Relaxed structures: Nb8Ta3AlMo4

In Nb8Ta3AlMo4, every Ta atom was replaced by Ti, Cr or Co. Each began in the structure of Nb8Ta3AlMo4, and the atoms and the lattice relaxed within its symmetry.

Nb8Ta3AlMo4 (Pm-3m), relaxed in BEEF-vdW (VASP):
{"group": "Pm-3m", "cell": {"a": 6.536}, "sites": [["Al", "1b", 0.5, 0.5, 0.5], ["Mo", "1a", 0, 0, 0], ["Mo", "3c", 0, 0.5, 0.5], ["Nb", "8g", 0.2493, 0.2493, 0.2493], ["Ta", "3d", 0, 0, 0.5]]}

Nb8Ti3AlMo4 (Pm-3m), relaxed in PBEsol (VASP):
{"group": "Pm-3m", "cell": {"a": 6.411}, "sites": [["Al", "1b", 0.5, 0.5, 0.5], ["Mo", "1a", 0, 0, 0], ["Mo", "3c", 0, 0.5, 0.5], ["Nb", "8g", 0.2475, 0.2475, 0.2475], ["Ti", "3d", 0, 0, 0.5]]}

Nb8AlCr3Mo4 (Pm-3m), relaxed in PBEsol (VASP):
{"group": "Pm-3m", "cell": {"a": 6.304}, "sites": [["Al", "1b", 0.5, 0.5, 0.5], ["Cr", "3d", 0, 0, 0.5], ["Mo", "1a", 0, 0, 0], ["Mo", "3c", 0, 0.5, 0.5], ["Nb", "8g", 0.2458, 0.2458, 0.2458]]}

Nb8AlCo3Mo4 (Pm-3m), spin-polarized, relaxed in PBEsol (VASP):
{"group": "Pm-3m", "cell": {"a": 6.275}, "sites": [["Al", "1b", 0.5, 0.5, 0.5], ["Co", "3d", 0, 0, 0.5], ["Mo", "1a", 0, 0, 0], ["Mo", "3c", 0, 0.5, 0.5], ["Nb", "8g", 0.2452, 0.2452, 0.2452]]}

Nb8AlCo3Mo4 (Pm-3m), spin-polarized, relaxed in BEEF-vdW (VASP):
{"group": "Pm-3m", "cell": {"a": 6.36}, "sites": [["Al", "1b", 0.5, 0.5, 0.5], ["Co", "3d", 0, 0, 0.5], ["Mo", "1a", 0, 0, 0], ["Mo", "3c", 0, 0.5, 0.5], ["Nb", "8g", 0.2455, 0.2455, 0.2455]]}

Nb8AlCr3Mo4 (Pm-3m), held on the lattice of Nb8Ta3AlMo4, relaxed in r2SCAN (VASP):
{"group": "Pm-3m", "cell": {"a": 6.509}, "sites": [["Al", "1b", 0.5, 0.5, 0.5], ["Cr", "3d", 0, 0, 0.5], ["Mo", "1a", 0, 0, 0], ["Mo", "3c", 0, 0.5, 0.5], ["Nb", "8g", 0.2451, 0.2451, 0.2451]]}

Nb8AlCr3Mo4 (Pm-3m), held on the lattice of Nb8Ta3AlMo4, relaxed in PBEsol (VASP):
{"group": "Pm-3m", "cell": {"a": 6.458}, "sites": [["Al", "1b", 0.5, 0.5, 0.5], ["Cr", "3d", 0, 0, 0.5], ["Mo", "1a", 0, 0, 0], ["Mo", "3c", 0, 0.5, 0.5], ["Nb", "8g", 0.2453, 0.2453, 0.2453]]}
